Crystal record: BeCr3Al9 (P63/mmc)

The starting structure is that of Mn3Al10 (P63/mmc), with Mn replaced by Cr, and the Al on one of its sites replaced by Be.

Method
VASP relaxed the atoms and the lattice in PBE, with PBE PAW potentials (Be, Al, Cr_pv), a 520 eV cutoff, Gaussian smearing of 0.1 eV and 4×4×4 k-points along the computed cell's own vectors. The spins are collinear and spin–orbit coupling is left out, so no moment has an orbital part. An atom's moment is the part within a sphere round it, so the atoms' moments needn't add up to the cell's.

Computing times, on virtual CPUs of a shared server
Method | k-points | Work | Runs | Total CPU time
PBE (VASP) | 4×4×4 | 1 cell of 26 atoms, relaxed | 5 | 2.2 h
A total includes any relaxation, mostly from another method's geometry, and further runs for band edges, spin states, other properties or references, whose cells and meshes can differ.

The PBE formation energy is against the pure elements, each relaxed by the same method, and has no fitted corrections. In a test on known compounds, such values lay typically 0.05 eV per atom from measured enthalpies, and over 0.18 in one case of ten. It doesn't show whether the crystal is stable against other compounds.

Structure
The crystal is hexagonal (P63/mmc). Its 26-atom cell in JSON:
{"lattice_angstrom": [[7.403, 0.0, 0.0], [-3.7015, 6.4112, 0.0], [0.0, 0.0, 7.9261]], "species": ["Be", "Be", "Al", "Al", "Al", "Al", "Al", "Al", "Al", "Al", "Al", "Al", "Al", "Al", "Al", "Al", "Al", "Al", "Al", "Al", "Cr", "Cr", "Cr", "Cr", "Cr", "Cr"], "fractional": [[0.0, 0.0, 0.0], [0.0, 0.0, 0.5], [0.4571, 0.9143, 0.25], [0.5429, 0.4571, 0.75], [0.9143, 0.4571, 0.75], [0.0857, 0.5429, 0.25], [0.4571, 0.5429, 0.25], [0.5429, 0.0857, 0.75], [0.1985, 0.3971, 0.941], [0.8015, 0.1985, 0.441], [0.3971, 0.1985, 0.441], [0.6029, 0.8015, 0.941], [0.1985, 0.8015, 0.941], [0.8015, 0.6029, 0.059], [0.8015, 0.1985, 0.059], [0.8015, 0.6029, 0.441], [0.3971, 0.1985, 0.059], [0.6029, 0.8015, 0.559], [0.1985, 0.3971, 0.559], [0.1985, 0.8015, 0.559], [0.1101, 0.2202, 0.25], [0.8899, 0.1101, 0.75], [0.2202, 0.1101, 0.75], [0.7798, 0.8899, 0.25], [0.1101, 0.8899, 0.25], [0.8899, 0.7798, 0.75]]}

Spin moments in μB, in the same order of atoms:
PBE: 0.00 0.00 0.00 0.00 0.00 0.00 0.00 0.00 0.00 0.00 0.00 0.00 0.00 0.00 0.00 0.00 0.00 0.00 0.00 0.00 0.00 0.00 0.00 0.00 0.00 0.00

Results
Property | Method and value
Net spin moment of the 26-atom cell | PBE gives 0.00 μB
Formation energy | PBE gives −0.147 eV/atom
Volume | PBE gives 14.47 Å³ per atom

In PBE the state given has no atom with a moment of 0.1 μB or more, and no gap or one of under 0.1 eV. Its spins started with sizes of 3 μB on Cr. The crystal was first relaxed from a start with parallel spins, and two other patterns of signs were then tried at that geometry. Both ended with much the same moments as the first. An order that wasn't tried may lie lower. The relaxation kept the symmetry of the atoms and their starting spins. Any distortions of under 0.02 Å were then averaged out.